TaWMo4CoIr (Pmm2)

This crystal was derived from W2Mo4RuIr (Pmmm; itself made from Mo6RuIr by substitution) by replacing 50% of the W by Ta in an ordered pattern, then replacing Ru by Co.

How was it computed?
Structure relaxed by r2SCAN in our DFT code. Relaxed separately: the hybrid HSE06 (our DFT code), PBEsol (our DFT code) and the machine-learned potential MACE-MPA-0.

Computing times, on virtual CPUs of a shared AMD EPYC server
Method | k-points | One run
r2SCAN (our DFT code) | 8×8×8 | 3.9 min on 2 CPUs
r2SCAN (VASP) | 8×8×8 | not given
PBEsol (our DFT code) | 8×8×8 | 3.4 min on 1 CPU
r2SCAN (our DFT code, second run) | 8×8×8 | 2.9 min on 2 CPUs
HSE06 (our DFT code) | 7×7×7 | 6.1 min on 12 CPUs
MACE-MPA-0 | n/a | under 1 s on 1 CPU
One run is the wall time to compute the 8-atom cell from scratch, at fixed geometry with those k-points, plus any analysis of its bands, orbitals and charges, which differs between methods.

r2SCAN tends to overstate a metal's moments. HSE06 tends to make a metal's bands too wide and its moments too large, so a GGA is often nearer to measurement. The density of states is a broadened average over interpolated bands, and can be 20% or more from the value at the Fermi level itself. The spins were started parallel, and another order may lie lower.

Where are the atoms?
data_TaWMo4CoIr
_symmetry_space_group_name_H-M 'Pmm2'
_symmetry_Int_Tables_number 25
_cell_length_a 4.929
_cell_length_b 4.946
_cell_length_c 5.012
_cell_angle_alpha 90
_cell_angle_beta 90
_cell_angle_gamma 90
loop_
_atom_site_label
_atom_site_fract_x
_atom_site_fract_y
_atom_site_fract_z
Mo1 0.5 0.2483 0.0035
Mo2 0.2459 0 0.4967
Co1 0 0 0.9985
Ta1 0 0.5 0.7512
W1 0 0.5 0.2488
Ir1 0.5 0.5 0.501

What does the calculation predict?
Formation energy (eV/atom): r2SCAN gives −0.030, HSE06 gives −0.016, PBEsol gives −0.045, MACE-MPA-0 gives −0.058
Spin moment per atom (μB): r2SCAN gives 0.34, HSE06 gives 0.41, PBEsol gives 0.13
Volume per atom (Å³): r2SCAN gives 15.27, HSE06 gives 15.21, PBEsol gives 14.96, MACE-MPA-0 gives 15.30
Bulk modulus (GPa): MACE-MPA-0 gives 264
Density of states at E_F (states/eV per atom): r2SCAN gives 0.97, HSE06 gives 0.65, PBEsol gives 1.22

It has no band gap in r2SCAN. It has none in HSE06 either.

What is known of its stability?
At 0 K, MACE-MPA-0 finds no imaginary vibration in a supercell of 64 atoms.